Relaxed structures: LiSiNO

In LiSiNO, every Si atom was replaced by Ge or Sn. Each began in the structure of LiSiNO, and the atoms and the lattice relaxed within its symmetry.

LiSiNO (Pca21), relaxed in PBE+D3(BJ) (CP2K):
{"group": "Pca2_1", "cell": {"a": 5.182, "b": 6.348, "c": 4.743}, "sites": [["Li", "4a", 0.0945, 0.6162, 0.0025], ["N", "4a", 0.1071, 0.0879, 0.6441], ["O", "4a", 0.0418, 0.6537, 0.5932], ["Si", "4a", 0.08, 0.1222, 0.0101]]}

LiGeNO (Pca21), relaxed in PBE+D3(BJ) (CP2K):
{"group": "Pca2_1", "cell": {"a": 5.423, "b": 6.467, "c": 5.017}, "sites": [["Ge", "4a", 0.0766, 0.1294, 0.0093], ["Li", "4a", 0.0977, 0.611, 0.9965], ["N", "4a", 0.0973, 0.1062, 0.6353], ["O", "4a", 0.0603, 0.64, 0.6089]]}

LiSnNO (Pca21), relaxed in PBE+D3(BJ) (CP2K):
{"group": "Pca2_1", "cell": {"a": 5.79, "b": 6.746, "c": 5.382}, "sites": [["Li", "4a", 0.0917, 0.6065, 0.9972], ["N", "4a", 0.089, 0.1233, 0.6186], ["O", "4a", 0.09, 0.6155, 0.6278], ["Sn", "4a", 0.0649, 0.1467, 0.0064]]}

LiGeNO (Pca21), held on the lattice of LiSiNO, relaxed in PBEsol (VASP):
{"group": "Pca2_1", "cell": {"a": 5.197, "b": 6.367, "c": 4.75}, "sites": [["Ge", "4a", 0.0715, 0.1335, 0.0077], ["Li", "4a", 0.0907, 0.6115, 0.0055], ["N", "4a", 0.092, 0.1103, 0.6236], ["O", "4a", 0.0666, 0.636, 0.6133]]}

LiGeNO (Pca21), held on the lattice of LiSiNO, relaxed in PBE+D3(BJ) (CP2K):
{"group": "Pca2_1", "cell": {"a": 5.182, "b": 6.348, "c": 4.743}, "sites": [["Ge", "4a", 0.07, 0.1363, 0.0074], ["Li", "4a", 0.0899, 0.6113, 0.006], ["N", "4a", 0.0898, 0.113, 0.621], ["O", "4a", 0.0699, 0.6327, 0.6156]]}
